Relaxed structures: ZnTe

In strained ZnTe, one Zn atom in 18 was replaced by Mg or In. All runs used one cell of 36 atoms, in which the atoms and the lattice normal to the strained plane relaxed.

ZnTe (P63mc), under +0.8% of biaxial strain in the (0001) plane, relaxed in PBE (VASP):
{"group": "P6_3mc", "cell": {"a": 4.395, "c": 7.143}, "sites": [["Te", "2b", "1/3", "2/3", 0.122], ["Zn", "2b", "1/3", "2/3", 0.4977]]}

Mg substituting for Zn in ZnTe (P63mc), under +0.8% of biaxial strain in the (0001) plane, 1 in 18, relaxed in PBE (VASP):
{"group": "R3m", "cell": {"a": 13.185, "c": 21.523}, "sites": [["Mg", "3a", 0, 0, 0.7218], ["Te", "3a", 0, 0, 0.2629], ["Te", "3a", 0, 0, 0.592], ["Te", "3a", 0, 0, 0.9295], ["Te", "9b", 0.2182, 0.4364, 0.4314], ["Te", "9b", 0.2221, 0.4441, 0.0957], ["Te", "9b", 0.2222, 0.4444, 0.7629], ["Te", "18c", 0.0002, 0.3339, 0.9299], ["Zn", "3a", 0, 0, 0.0546], ["Zn", "3a", 0, 0, 0.3879], ["Zn", "9b", 0.2216, 0.4432, 0.5557], ["Zn", "9b", 0.2217, 0.4433, 0.2203], ["Zn", "9b", 0.2222, 0.4444, 0.888], ["Zn", "18c", 0.0001, 0.3347, 0.7213]]}

In substituting for Zn in ZnTe (P63mc), under +0.8% of biaxial strain in the (0001) plane, 1 in 18, spin-polarized, relaxed in PBE (VASP):
{"group": "R3m", "cell": {"a": 13.185, "c": 21.646}, "sites": [["In", "3a", 0, 0, 0.7236], ["Te", "3a", 0, 0, 0.2628], ["Te", "3a", 0, 0, 0.5881], ["Te", "3a", 0, 0, 0.9288], ["Te", "9b", 0.2126, 0.4253, 0.4332], ["Te", "9b", 0.2219, 0.1109, 0.0962], ["Te", "9b", 0.2221, 0.1111, 0.4291], ["Te", "18c", 0.0003, 0.3327, 0.2634], ["Zn", "3a", 0, 0, 0.0538], ["Zn", "3a", 0, 0, 0.3873], ["Zn", "9b", 0.2206, 0.4412, 0.2199], ["Zn", "9b", 0.221, 0.442, 0.5571], ["Zn", "9b", 0.2219, 0.111, 0.2211], ["Zn", "18c", 0.0014, 0.3378, 0.7206]]}
